Relaxed structures: BiSbSeTe2

Biaxial strain was applied to a sheet of BiSbSeTe2 in its plane. Positive strain is tensile. Only the atoms relaxed in the strained cells.

A sheet of BiSbSeTe2, relaxed in PBEsol (GPAW):
5
Lattice="4.2029 0 0 -2.1015 3.6399 0 0 0 20.124" pbc="T T F"
Te 2.101 1.213 6.504
Bi 0 0 8.296
Se 0 2.427 10.161
Sb 2.101 1.213 11.911
Te 0 0 13.619

A sheet of BiSbSeTe2, +1% biaxial strain in its plane, relaxed in PBEsol (GPAW):
5
Lattice="4.245 0 0 -2.1225 3.6763 0 0 0 20.124" pbc="T T F"
Te 2.123 1.225 6.543
Bi 0 0 8.316
Se 0 2.451 10.16
Sb 2.123 1.225 11.891
Te 0 0 13.582

A sheet of BiSbSeTe2, +2% biaxial strain in its plane, relaxed in PBEsol (GPAW):
5
Lattice="4.2871 0 0 -2.1435 3.7127 0 0 0 20.124" pbc="T T F"
Te 2.144 1.238 6.582
Bi 0 0 8.336
Se 0 2.475 10.159
Sb 2.144 1.238 11.871
Te 0 0 13.544

A sheet of BiSbSeTe2, +4% biaxial strain in its plane, relaxed in PBEsol (GPAW):
5
Lattice="4.3711 0 0 -2.1856 3.7855 0 0 0 20.124" pbc="T T F"
Te 2.186 1.262 6.66
Bi 0 0 8.376
Se 0 2.524 10.156
Sb 2.186 1.262 11.83
Te 0 0 13.469
